Crystal record: SnZnTe2 (Pmn21)

This crystal was built from PbCdSe2 (Pmn21; itself made from InS by substitution) by replacing Se by Te, then replacing Cd by Hg, then replacing Hg by Zn, then replacing Pb by Sn.

Method
We optimised the atoms and lattice with plane-wave rev-vdW-DF2 in VASP, keeping the symmetry. We then ran the hybrid HSE06@PBE (GPAW) and LAK (VASP) on the result.

Computing times, on virtual CPUs of a shared server
Method | k-points | One run
rev-vdW-DF2 (VASP) | 8×7×3 | not given
LAK (VASP) | 8×7×3 | not given
HSE06@PBE (GPAW) | 5×4×2 | 4.8 min on 4 CPUs
One run is the wall time to compute the 8-atom cell from scratch, at fixed geometry with those k-points, plus any analysis of its bands, orbitals and charges, which differs between methods.

A machine-learned potential finds that this structure, once disturbed, distorts and gains at least 40 meV per atom. The HSE06@PBE k-mesh misses a band edge, which was reached by a step of 0.42 eV along the rev-vdW-DF2 bands. Spin-orbit coupling is left out of the properties listed below, though the crystal holds Te.

Structure
The crystal is orthorhombic (Pmn21). Its primitive cell in JSON:
{"lattice_angstrom": [[4.3408, 0.0, 0.0], [0.0, 4.7741, 0.0], [0.0, 0.0, 12.6837]], "species": ["Te", "Te", "Te", "Te", "Zn", "Zn", "Sn", "Sn"], "fractional": [[0.5, 0.5155, 0.8842], [0.5, 0.9807, 0.1416], [0.0, 0.0193, 0.6416], [0.0, 0.4844, 0.3842], [0.5, 0.2107, 0.3278], [0.0, 0.7893, 0.8278], [0.5, 0.4548, 0.6464], [0.0, 0.5452, 0.1464]]}

Properties
Property | Method and value
Band gap (eV) | rev-vdW-DF2 gives 0.30, HSE06@PBE gives 0.53, LAK gives 0.43
Formation energy (eV/atom) | rev-vdW-DF2 gives −0.196
Volume per atom (Å³) | rev-vdW-DF2 gives 32.86
Harmonic-mean electron mass (m_e) | rev-vdW-DF2 gives 0.141, LAK gives 0.158

In rev-vdW-DF2 the gap is indirect; the valence edge is mainly Te p and Sn s.